Relaxed structures: AgBi

Superlattices of AgBi and AgSb were built with (010) interfaces. Each has n planes of Bi and then n of Sb, and n was varied. Each stands free: its atoms and lattice relaxed, so the two kinds of layer share one in-plane lattice. The two pure crystals are given unstrained, in the same structure.

AgBi (Pmma), relaxed in r2SCAN (VASP):
{"group": "Pmma", "cell": {"a": 5.774, "b": 4.491, "c": 7.653}, "sites": [["Ag", "2a", 0, 0, 0], ["Ag", "2f", 0.25, 0.5, 0.8562], ["Bi", "2e", 0.25, 0, 0.6044], ["Bi", "2f", 0.25, 0.5, 0.2474]]}

AgBi (Pmma), relaxed in PBEsol (VASP):
{"group": "Pmma", "cell": {"a": 5.634, "b": 4.491, "c": 7.558}, "sites": [["Ag", "2a", 0, 0, 0], ["Ag", "2f", 0.25, 0.5, 0.8715], ["Bi", "2e", 0.25, 0, 0.6191], ["Bi", "2f", 0.25, 0.5, 0.262]]}

AgBi (Pmma), relaxed in BLYP (SIESTA):
{"group": "Pmma", "cell": {"a": 5.899, "b": 4.641, "c": 7.931}, "sites": [["Ag", "2a", 0, 0, 0], ["Ag", "2f", 0.25, 0.5, 0.8658], ["Bi", "2e", 0.25, 0, 0.6084], ["Bi", "2f", 0.25, 0.5, 0.2548]]}

Ag2BiSb (Pmma), 1 + 1 superlattice, relaxed in PBEsol (VASP):
{"group": "Pmma", "cell": {"a": 5.813, "b": 4.227, "c": 7.454}, "sites": [["Ag", "2a", 0, 0, 0], ["Ag", "2f", 0.25, 0.5, 0.1794], ["Bi", "2f", 0.25, 0.5, 0.7666], ["Sb", "2e", 0.25, 0, 0.4264]]}

Ag2BiSb (Pmma), 1 + 1 superlattice, relaxed in BLYP (SIESTA):
{"group": "Pmma", "cell": {"a": 6.118, "b": 4.322, "c": 7.915}, "sites": [["Ag", "2a", 0, 0, 0], ["Ag", "2f", 0.25, 0.5, 0.1847], ["Bi", "2f", 0.25, 0.5, 0.7692], ["Sb", "2e", 0.25, 0, 0.4453]]}

Ag2BiSb (Pma2), 2 + 2 superlattice, relaxed in PBEsol (VASP):
{"group": "Pma2", "cell": {"a": 5.783, "b": 7.524, "c": 8.477}, "sites": [["Ag", "2a", 0, 0, 0.5026], ["Ag", "2a", 0, 0, 0.998], ["Ag", "2c", 0.25, 0.8256, 0.758], ["Ag", "2c", 0.25, 0.8284, 0.2422], ["Bi", "2c", 0.25, 0.2333, 0.2501], ["Bi", "2c", 0.25, 0.5838, 0.5023], ["Sb", "2c", 0.25, 0.2157, 0.7495], ["Sb", "2c", 0.25, 0.571, 0.9973]]}

AgSb (Pmma), relaxed in r2SCAN (VASP):
{"group": "Pmma", "cell": {"a": 5.925, "b": 3.977, "c": 7.75}, "sites": [["Ag", "2a", 0, 0, 0], ["Ag", "2f", 0.25, 0.5, 0.7906], ["Sb", "2e", 0.25, 0, 0.5176], ["Sb", "2f", 0.25, 0.5, 0.2188]]}

AgSb (Pmma), relaxed in PBEsol (VASP):
{"group": "Pmma", "cell": {"a": 5.843, "b": 3.956, "c": 7.595}, "sites": [["Ag", "2a", 0, 0, 0], ["Ag", "2f", 0.25, 0.5, 0.8], ["Sb", "2e", 0.25, 0, 0.5377], ["Sb", "2f", 0.25, 0.5, 0.2168]]}
